Relaxed structures: TiNbSi4

A uniaxial stress strained TiNbSi4 along [010]. Positive strain is tensile. Indices refer to the conventional cell of the ordered crystal (F222). The atoms and the rest of the lattice relaxed, so that the only stress is the imposed one.

TiNbSi4 (F222), relaxed in r2SCAN (VASP):
{"group": "F222", "cell": {"a": 4.801, "b": 8.32, "c": 8.584}, "sites": [["Nb", "4d", 0.25, 0.25, 0.75], ["Si", "8f", 0, 0.1539, 0], ["Si", "8i", 0.25, 0.0895, 0.25], ["Ti", "4b", 0, 0, 0.5]]}

TiNbSi4 (F222), -1.2% uniaxial strain along [010], relaxed in r2SCAN (VASP):
{"group": "F222", "cell": {"a": 4.804, "b": 8.22, "c": 8.596}, "sites": [["Nb", "4d", 0.25, 0.25, 0.75], ["Si", "8f", 0, 0.1547, 0], ["Si", "8i", 0.25, 0.0892, 0.25], ["Ti", "4b", 0, 0, 0.5]]}

TiNbSi4 (F222), -1.2% uniaxial strain along [010], relaxed in PBEsol (VASP):
{"group": "F222", "cell": {"a": 4.786, "b": 8.155, "c": 8.584}, "sites": [["Nb", "4d", 0.25, 0.25, 0.75], ["Si", "8f", 0, 0.1566, 0], ["Si", "8i", 0.25, 0.0879, 0.25], ["Ti", "4b", 0, 0, 0.5]]}

TiNbSi4 (F222), -2.4% uniaxial strain along [010], relaxed in r2SCAN (VASP):
{"group": "F222", "cell": {"a": 4.806, "b": 8.12, "c": 8.61}, "sites": [["Nb", "4d", 0.25, 0.25, 0.75], ["Si", "8f", 0, 0.1554, 0], ["Si", "8i", 0.25, 0.089, 0.25], ["Ti", "4b", 0, 0, 0.5]]}

TiNbSi4 (F222), -2.4% uniaxial strain along [010], relaxed in PBEsol (VASP):
{"group": "F222", "cell": {"a": 4.789, "b": 8.056, "c": 8.597}, "sites": [["Nb", "4d", 0.25, 0.25, 0.75], ["Si", "8f", 0, 0.1571, 0], ["Si", "8i", 0.25, 0.0879, 0.25], ["Ti", "4b", 0, 0, 0.5]]}

TiNbSi4 (F222), -3.6% uniaxial strain along [010], relaxed in r2SCAN (VASP):
{"group": "F222", "cell": {"a": 4.808, "b": 8.02, "c": 8.625}, "sites": [["Nb", "4d", 0.25, 0.25, 0.75], ["Si", "8f", 0, 0.156, 0], ["Si", "8i", 0.25, 0.0889, 0.25], ["Ti", "4b", 0, 0, 0.5]]}

TiNbSi4 (F222), -3.6% uniaxial strain along [010], relaxed in PBEsol (VASP):
{"group": "F222", "cell": {"a": 4.793, "b": 7.957, "c": 8.613}, "sites": [["Nb", "4d", 0.25, 0.25, 0.75], ["Si", "8f", 0, 0.1576, 0], ["Si", "8i", 0.25, 0.088, 0.25], ["Ti", "4b", 0, 0, 0.5]]}

TiNbSi4 (F222), -3.6% uniaxial strain along [010], other dimensions held, relaxed in r2SCAN (VASP):
{"group": "F222", "cell": {"a": 4.801, "b": 8.02, "c": 8.584}, "sites": [["Nb", "4d", 0.25, 0.25, 0.75], ["Si", "8f", 0, 0.156, 0], ["Si", "8i", 0.25, 0.0888, 0.25], ["Ti", "4b", 0, 0, 0.5]]}

TiNbSi4 (F222), -3.6% uniaxial strain along [010], other dimensions held, relaxed in PBEsol (VASP):
{"group": "F222", "cell": {"a": 4.782, "b": 7.957, "c": 8.571}, "sites": [["Nb", "4d", 0.25, 0.25, 0.75], ["Si", "8f", 0, 0.1576, 0], ["Si", "8i", 0.25, 0.0879, 0.25], ["Ti", "4b", 0, 0, 0.5]]}
